Relaxed structures: BaIrIn2

In BaIrIn2, one In atom in 16 (site 2 of 2) was replaced by Zn, Ge or Sn. All runs used one cell of 32 atoms, in which the atoms and the lattice relaxed.

BaIrIn2 (R3m), relaxed in r2SCAN:
{"group": "R3m", "cell": {"a": 4.691, "c": 17.97}, "sites": [["Ba", "3a", 0, 0, 0.0003], ["In", "3a", 0, 0, 0.5362], ["In", "3a", 0, 0, 0.7996], ["Ir", "3a", 0, 0, 0.1822]]}

BaIrIn2 (R3m), relaxed in r2SCAN+D3(BJ)-ATM:
{"group": "R3m", "cell": {"a": 4.677, "c": 17.822}, "sites": [["Ba", "3a", 0, 0, 0.0002], ["In", "3a", 0, 0, 0.5366], ["In", "3a", 0, 0, 0.7989], ["Ir", "3a", 0, 0, 0.1828]]}

BaIrIn2 (R3m), relaxed in HSE06:
{"group": "R3m", "cell": {"a": 4.7, "c": 17.919}, "sites": [["Ba", "3a", 0, 0, 0.0008], ["In", "3a", 0, 0, 0.5348], ["In", "3a", 0, 0, 0.8014], ["Ir", "3a", 0, 0, 0.1813]]}

Zn substituting for In (site 2 of 2) in BaIrIn2 (R3m), 1 in 16, relaxed in r2SCAN:
{"group": "R3m", "cell": {"a": 9.369, "c": 35.718}, "sites": [["Ba", "3a", 0, 0, 0.4996], ["Ba", "3a", 0, 0, 0.9999], ["Ba", "9b", 0.0041, 0.502, 0.0005], ["Ba", "9b", 0.1707, 0.3414, 0.8323], ["In", "3a", 0, 0, 0.2339], ["In", "3a", 0, 0, 0.6004], ["In", "3a", 0, 0, 0.7308], ["In", "9b", 0.0023, 0.5011, 0.6], ["In", "9b", 0.0035, 0.5017, 0.7346], ["In", "9b", 0.1668, 0.3336, 0.5642], ["In", "9b", 0.168, 0.3361, 0.4342], ["Ir", "3a", 0, 0, 0.4091], ["Ir", "3a", 0, 0, 0.9088], ["Ir", "9b", 0.1669, 0.3337, 0.2418], ["Ir", "9b", 0.1679, 0.3359, 0.7431], ["Zn", "3a", 0, 0, 0.0916]]}

Zn substituting for In (site 2 of 2) in BaIrIn2 (R3m), 1 in 16, relaxed in PBEsol:
{"group": "R3m", "cell": {"a": 9.312, "c": 34.888}, "sites": [["Ba", "3a", 0, 0, 0.0002], ["Ba", "3a", 0, 0, 0.4995], ["Ba", "9b", 0.0043, 0.5021, 0.0006], ["Ba", "9b", 0.1722, 0.3445, 0.8322], ["In", "3a", 0, 0, 0.2342], ["In", "3a", 0, 0, 0.6009], ["In", "3a", 0, 0, 0.7301], ["In", "9b", 0.003, 0.5015, 0.734], ["In", "9b", 0.0033, 0.5016, 0.6005], ["In", "9b", 0.1669, 0.3338, 0.5629], ["In", "9b", 0.1684, 0.3367, 0.435], ["Ir", "3a", 0, 0, 0.4093], ["Ir", "3a", 0, 0, 0.9092], ["Ir", "9b", 0.167, 0.3339, 0.2421], ["Ir", "9b", 0.1678, 0.3356, 0.743], ["Zn", "3a", 0, 0, 0.0923]]}

Zn substituting for In (site 2 of 2) in BaIrIn2 (R3m), 1 in 16, relaxed in r2SCAN+D3(BJ)-ATM:
{"group": "R3m", "cell": {"a": 9.343, "c": 35.415}, "sites": [["Ba", "3a", 0, 0, 0], ["Ba", "3a", 0, 0, 0.5003], ["Ba", "9b", 0.0092, 0.5046, 0.5009], ["Ba", "9b", 0.1688, 0.3376, 0.3328], ["In", "3a", 0, 0, 0.2694], ["In", "3a", 0, 0, 0.3992], ["In", "3a", 0, 0, 0.7658], ["In", "9b", 0.0003, 0.5002, 0.7695], ["In", "9b", 0.0031, 0.5015, 0.8987], ["In", "9b", 0.168, 0.3361, 0.7329], ["In", "9b", 0.1683, 0.3366, 0.5989], ["Ir", "3a", 0, 0, 0.0916], ["Ir", "3a", 0, 0, 0.591], ["Ir", "9b", 0.0005, 0.5003, 0.0919], ["Ir", "9b", 0.0025, 0.5013, 0.5904], ["Zn", "3a", 0, 0, 0.9082]]}

Zn substituting for In (site 2 of 2) in BaIrIn2 (R3m), 1 in 16, relaxed in HSE06:
{"group": "R3m", "cell": {"a": 9.393, "c": 35.568}, "sites": [["Ba", "3a", 0, 0, 0.0001], ["Ba", "3a", 0, 0, 0.4993], ["Ba", "9b", 0.004, 0.502, 0.0004], ["Ba", "9b", 0.1703, 0.3406, 0.8319], ["In", "3a", 0, 0, 0.2347], ["In", "3a", 0, 0, 0.5997], ["In", "3a", 0, 0, 0.7317], ["In", "9b", 0.0025, 0.5013, 0.5989], ["In", "9b", 0.0039, 0.502, 0.7356], ["In", "9b", 0.1667, 0.3334, 0.5647], ["In", "9b", 0.1679, 0.3359, 0.4333], ["Ir", "3a", 0, 0, 0.4096], ["Ir", "3a", 0, 0, 0.9096], ["Ir", "9b", 0.1668, 0.3335, 0.2423], ["Ir", "9b", 0.1674, 0.3347, 0.7431], ["Zn", "3a", 0, 0, 0.0913]]}

Ge substituting for In (site 2 of 2) in BaIrIn2 (R3m), 1 in 16, relaxed in r2SCAN:
{"group": "R3m", "cell": {"a": 9.343, "c": 35.823}, "sites": [["Ba", "3a", 0, 0, 0.5006], ["Ba", "3a", 0, 0, 0.9986], ["Ba", "9b", 0.0004, 0.5002, 0.0001], ["Ba", "9b", 0.0145, 0.5073, 0.501], ["Ge", "3a", 0, 0, 0.9015], ["In", "3a", 0, 0, 0.267], ["In", "3a", 0, 0, 0.4001], ["In", "3a", 0, 0, 0.7648], ["In", "9b", 0.0008, 0.5004, 0.7699], ["In", "9b", 0.001, 0.5005, 0.2678], ["In", "9b", 0.0021, 0.501, 0.8987], ["In", "9b", 0.1687, 0.3374, 0.7329], ["Ir", "3a", 0, 0, 0.0909], ["Ir", "3a", 0, 0, 0.5928], ["Ir", "9b", 0.0004, 0.5002, 0.0916], ["Ir", "9b", 0.0109, 0.5055, 0.5904]]}

Ge substituting for In (site 2 of 2) in BaIrIn2 (R3m), 1 in 16, relaxed in PBEsol:
{"group": "R3m", "cell": {"a": 9.289, "c": 34.989}, "sites": [["Ba", "3a", 0, 0, 0.5007], ["Ba", "3a", 0, 0, 0.9987], ["Ba", "9b", 0.001, 0.5005, 0.0001], ["Ba", "9b", 0.0167, 0.5083, 0.5009], ["Ge", "3a", 0, 0, 0.9015], ["In", "3a", 0, 0, 0.2675], ["In", "3a", 0, 0, 0.3997], ["In", "3a", 0, 0, 0.7647], ["In", "9b", 0.0011, 0.5005, 0.7712], ["In", "9b", 0.0016, 0.5008, 0.2689], ["In", "9b", 0.0023, 0.5012, 0.8979], ["In", "9b", 0.169, 0.338, 0.7324], ["Ir", "3a", 0, 0, 0.0906], ["Ir", "3a", 0, 0, 0.5921], ["Ir", "9b", 0.0006, 0.5003, 0.0912], ["Ir", "9b", 0.0111, 0.5056, 0.5901]]}

Ge substituting for In (site 2 of 2) in BaIrIn2 (R3m), 1 in 16, relaxed in r2SCAN+D3(BJ)-ATM:
{"group": "R3m", "cell": {"a": 9.318, "c": 35.523}, "sites": [["Ba", "3a", 0, 0, 0.5005], ["Ba", "3a", 0, 0, 0.9986], ["Ba", "9b", 0.0007, 0.5003, 0.0001], ["Ba", "9b", 0.0155, 0.5078, 0.5009], ["Ge", "3a", 0, 0, 0.9014], ["In", "3a", 0, 0, 0.2671], ["In", "3a", 0, 0, 0.3998], ["In", "3a", 0, 0, 0.7645], ["In", "9b", 0.001, 0.5005, 0.7702], ["In", "9b", 0.0011, 0.5006, 0.2681], ["In", "9b", 0.0022, 0.5011, 0.8984], ["In", "9b", 0.1689, 0.3377, 0.7325], ["Ir", "3a", 0, 0, 0.0911], ["Ir", "3a", 0, 0, 0.5927], ["Ir", "9b", 0.0005, 0.5003, 0.0919], ["Ir", "9b", 0.0106, 0.5053, 0.5905]]}

Ge substituting for In (site 2 of 2) in BaIrIn2 (R3m), 1 in 16, relaxed in HSE06:
{"group": "R3m", "cell": {"a": 9.36, "c": 35.677}, "sites": [["Ba", "3a", 0, 0, 0.5008], ["Ba", "3a", 0, 0, 0.9986], ["Ba", "9b", 0.0158, 0.5079, 0.5013], ["Ba", "9b", 0.1667, 0.3334, 0.334], ["Ge", "3a", 0, 0, 0.9013], ["In", "3a", 0, 0, 0.2669], ["In", "3a", 0, 0, 0.4007], ["In", "3a", 0, 0, 0.7639], ["In", "9b", 0.0005, 0.5002, 0.7693], ["In", "9b", 0.0006, 0.5003, 0.267], ["In", "9b", 0.0024, 0.5012, 0.8992], ["In", "9b", 0.1688, 0.3376, 0.734], ["Ir", "3a", 0, 0, 0.09], ["Ir", "3a", 0, 0, 0.5928], ["Ir", "9b", 0.0001, 0.5, 0.0911], ["Ir", "9b", 0.011, 0.5055, 0.5903]]}

Sn substituting for In (site 2 of 2) in BaIrIn2 (R3m), 1 in 16, relaxed in r2SCAN:
{"group": "R3m", "cell": {"a": 9.368, "c": 35.991}, "sites": [["Ba", "3a", 0, 0, 0.0006], ["Ba", "3a", 0, 0, 0.4994], ["Ba", "9b", 0.1671, 0.3342, 0.3329], ["Ba", "9b", 0.1682, 0.3364, 0.8336], ["In", "3a", 0, 0, 0.2334], ["In", "3a", 0, 0, 0.6001], ["In", "3a", 0, 0, 0.7321], ["In", "9b", 0.0003, 0.5001, 0.2316], ["In", "9b", 0.0019, 0.5009, 0.6005], ["In", "9b", 0.1671, 0.3342, 0.0644], ["In", "9b", 0.1672, 0.3343, 0.4336], ["Ir", "3a", 0, 0, 0.4075], ["Ir", "3a", 0, 0, 0.9087], ["Ir", "9b", 0.0001, 0.5001, 0.9086], ["Ir", "9b", 0.1686, 0.3371, 0.7424], ["Sn", "3a", 0, 0, 0.1021]]}

Sn substituting for In (site 2 of 2) in BaIrIn2 (R3m), 1 in 16, relaxed in PBEsol:
{"group": "R3m", "cell": {"a": 9.314, "c": 35.139}, "sites": [["Ba", "3a", 0, 0, 0.5007], ["Ba", "3a", 0, 0, 0.9995], ["Ba", "9b", 0.0014, 0.5007, 0.0004], ["Ba", "9b", 0.0028, 0.5014, 0.4998], ["In", "3a", 0, 0, 0.2684], ["In", "3a", 0, 0, 0.3995], ["In", "3a", 0, 0, 0.7676], ["In", "9b", 0.0007, 0.5003, 0.8991], ["In", "9b", 0.0011, 0.5005, 0.2698], ["In", "9b", 0.1668, 0.3336, 0.1027], ["In", "9b", 0.1675, 0.335, 0.7323], ["Ir", "3a", 0, 0, 0.091], ["Ir", "3a", 0, 0, 0.592], ["Ir", "9b", 0.0038, 0.5019, 0.5907], ["Ir", "9b", 0.1668, 0.3335, 0.4243], ["Sn", "3a", 0, 0, 0.8975]]}

Sn substituting for In (site 2 of 2) in BaIrIn2 (R3m), 1 in 16, relaxed in r2SCAN+D3(BJ)-ATM:
{"group": "R3m", "cell": {"a": 9.344, "c": 35.686}, "sites": [["Ba", "3a", 0, 0, 0.5006], ["Ba", "3a", 0, 0, 0.9994], ["Ba", "9b", 0.0011, 0.5006, 0.0004], ["Ba", "9b", 0.0029, 0.5015, 0.4996], ["In", "3a", 0, 0, 0.268], ["In", "3a", 0, 0, 0.3996], ["In", "3a", 0, 0, 0.7667], ["In", "9b", 0.001, 0.5005, 0.2691], ["In", "9b", 0.001, 0.5005, 0.8994], ["In", "9b", 0.1668, 0.3336, 0.102], ["In", "9b", 0.1676, 0.3352, 0.7325], ["Ir", "3a", 0, 0, 0.0915], ["Ir", "3a", 0, 0, 0.5926], ["Ir", "9b", 0.0037, 0.5019, 0.5911], ["Ir", "9b", 0.1667, 0.3334, 0.425], ["Sn", "3a", 0, 0, 0.8978]]}

Sn substituting for In (site 2 of 2) in BaIrIn2 (R3m), 1 in 16, relaxed in HSE06:
{"group": "R3m", "cell": {"a": 9.383, "c": 35.869}, "sites": [["Ba", "3a", 0, 0, 0.5009], ["Ba", "3a", 0, 0, 0.9994], ["Ba", "9b", 0.0006, 0.5003, 0.0009], ["Ba", "9b", 0.0041, 0.5021, 0.5001], ["In", "3a", 0, 0, 0.2676], ["In", "3a", 0, 0, 0.4007], ["In", "3a", 0, 0, 0.7659], ["In", "9b", 0.0006, 0.5003, 0.2681], ["In", "9b", 0.0013, 0.5007, 0.9004], ["In", "9b", 0.1669, 0.3337, 0.1012], ["In", "9b", 0.1677, 0.3353, 0.7338], ["Ir", "3a", 0, 0, 0.0905], ["Ir", "3a", 0, 0, 0.5923], ["Ir", "9b", 0.004, 0.502, 0.5908], ["Ir", "9b", 0.1668, 0.3336, 0.4242], ["Sn", "3a", 0, 0, 0.8979]]}
